Relaxed structures: GaSb

A uniaxial stress strained GaSb along [110]. Positive strain is tensile. The atoms and the rest of the lattice relaxed, so that the only stress is the imposed one.

GaSb (F-43m), -1.5% uniaxial strain along [110], relaxed in PBE (VASP):
{"group": "Imm2", "cell": {"a": 4.329, "b": 4.398, "c": 6.254}, "sites": [["Ga", "2a", 0, 0, 0.0012], ["Sb", "2b", 0, 0.5, 0.2488]]}

GaSb (F-43m), -0.75% uniaxial strain along [110], relaxed in PBE (VASP):
{"group": "Imm2", "cell": {"a": 4.362, "b": 4.397, "c": 6.235}, "sites": [["Ga", "2a", 0, 0, 0.9993], ["Sb", "2b", 0, 0.5, 0.7507]]}

GaSb (F-43m), +0.75% uniaxial strain along [110], relaxed in PBE (VASP):
{"group": "Imm2", "cell": {"a": 4.394, "b": 4.428, "c": 6.194}, "sites": [["Ga", "2a", 0, 0, 0.9995], ["Sb", "2b", 0, 0.5, 0.7505]]}

GaSb (F-43m), +1.5% uniaxial strain along [110], relaxed in PBE (VASP):
{"group": "Imm2", "cell": {"a": 4.394, "b": 4.46, "c": 6.173}, "sites": [["Ga", "2a", 0, 0, 0.001], ["Sb", "2b", 0, 0.5, 0.249]]}

GaSb (F-43m), +1.5% uniaxial strain along [110], other dimensions held, relaxed in PBE (VASP):
{"group": "Imm2", "cell": {"a": 4.395, "b": 4.46, "c": 6.215}, "sites": [["Ga", "2a", 0, 0, 0.999], ["Sb", "2b", 0, 0.5, 0.751]]}
